Relaxed structures: RuCuAl4

One point defect at a time was put into RuCuAl4: Ru-on-Al antisite; Cu vacancy; Cu-on-Ru antisite. The perfect cell has 24 atoms. Its lattice was held, and the atoms relaxed.

RuCuAl4 (P4/mmm), relaxed in r2SCAN (VASP):
{"group": "P4/mmm", "cell": {"a": 4.113, "c": 5.777}, "sites": [["Al", "4i", 0, 0.5, 0.2509], ["Cu", "1c", 0.5, 0.5, 0], ["Ru", "1b", 0, 0, 0.5]]}

A neutral Ru-on-Al antisite in RuCuAl4 (P4/mmm), 24-atom cell, relaxed in r2SCAN (VASP):
24
Lattice="5.8164 0 5.7771 0 5.8164 -5.7771 0 5.8164 5.7771" pbc="T T T"
Ru 1.454 4.362 -1.489
Al 1.469 7.268 -1.446
Cu 2.921 5.829 -0.089
Al 1.454 4.362 1.193
Al 4.362 7.27 1.297
Al 1.411 1.46 1.464
Al 4.357 4.405 1.464
Al 1.497 7.265 1.464
Al 1.454 10.179 1.524
Ru 2.793 3.024 2.882
Ru 0.116 5.701 2.882
Ru 5.784 5.849 2.931
Ru 2.941 8.692 2.931
Al 4.362 1.454 4.211
Al 4.365 4.347 4.331
Al 1.439 7.273 4.331
Al 4.359 10.194 4.331
Al 4.362 7.27 4.431
Al 1.454 4.362 4.501
Cu 5.804 2.895 5.688
Cu 2.916 5.824 5.851
Cu 5.808 8.717 5.851
Al 4.368 4.32 7.241
Al 4.362 7.27 7.327

A neutral Ru-on-Al antisite in RuCuAl4 (P4/mmm), 24-atom cell, relaxed in PBEsol (GPAW):
24
Lattice="5.8148 0 5.7829 0 5.8148 -5.7829 0 5.8148 5.7829" pbc="T T T"
Ru 1.454 4.361 -1.471
Al 1.472 7.255 -1.446
Cu 2.924 5.832 -0.072
Al 1.454 4.361 1.209
Al 4.361 7.268 1.348
Al 1.411 1.456 1.468
Al 4.358 4.404 1.468
Al 1.497 7.266 1.468
Al 1.454 10.176 1.508
Ru 2.805 3.01 2.885
Ru 0.102 5.712 2.885
Ru 5.811 5.818 2.934
Ru 2.911 8.718 2.934
Al 4.361 1.454 4.229
Al 4.374 4.343 4.336
Al 1.436 7.282 4.336
Al 4.348 10.194 4.336
Al 4.361 7.268 4.376
Al 1.454 4.361 4.476
Cu 5.798 2.89 5.711
Cu 2.921 5.828 5.841
Cu 5.802 8.709 5.841
Al 4.364 4.318 7.25
Al 4.361 7.268 7.326

A neutral Cu vacancy in RuCuAl4 (P4/mmm), 24-atom cell, relaxed in r2SCAN (VASP):
{"group": "I4/mmm", "cell": {"a": 8.226, "c": 11.554}, "sites": [["Al", "16n", 0, 0.2484, 0.3751], ["Al", "16n", 0, 0.253, 0.1273], ["Cu", "2b", 0, 0, 0.5], ["Cu", "4c", 0, 0.5, 0], ["Ru", "8f", 0.25, 0.25, 0.25]]}

A neutral Cu vacancy in RuCuAl4 (P4/mmm), 24-atom cell, relaxed in PBEsol (GPAW):
{"group": "I4/mmm", "cell": {"a": 8.223, "c": 11.566}, "sites": [["Al", "16n", 0, 0.249, 0.3747], ["Al", "16n", 0, 0.2508, 0.1262], ["Cu", "2b", 0, 0, 0.5], ["Cu", "4c", 0, 0.5, 0], ["Ru", "8f", 0.25, 0.25, 0.25]]}

A neutral Cu-on-Ru antisite in RuCuAl4 (P4/mmm), 24-atom cell, relaxed in r2SCAN (VASP):
{"group": "I4/mmm", "cell": {"a": 8.226, "c": 11.554}, "sites": [["Al", "16n", 0, 0.2502, 0.3752], ["Al", "16n", 0, 0.2508, 0.1236], ["Cu", "2b", 0, 0, 0.5], ["Cu", "8f", 0.25, 0.25, 0.25], ["Ru", "2a", 0, 0, 0], ["Ru", "4c", 0, 0.5, 0]]}

A neutral Cu-on-Ru antisite in RuCuAl4 (P4/mmm), 24-atom cell, relaxed in PBEsol (GPAW):
{"group": "I4/mmm", "cell": {"a": 8.223, "c": 11.566}, "sites": [["Al", "16n", 0, 0.2504, 0.3752], ["Al", "16n", 0, 0.2507, 0.1236], ["Cu", "2b", 0, 0, 0.5], ["Cu", "8f", 0.25, 0.25, 0.25], ["Ru", "2a", 0, 0, 0], ["Ru", "4c", 0, 0.5, 0]]}
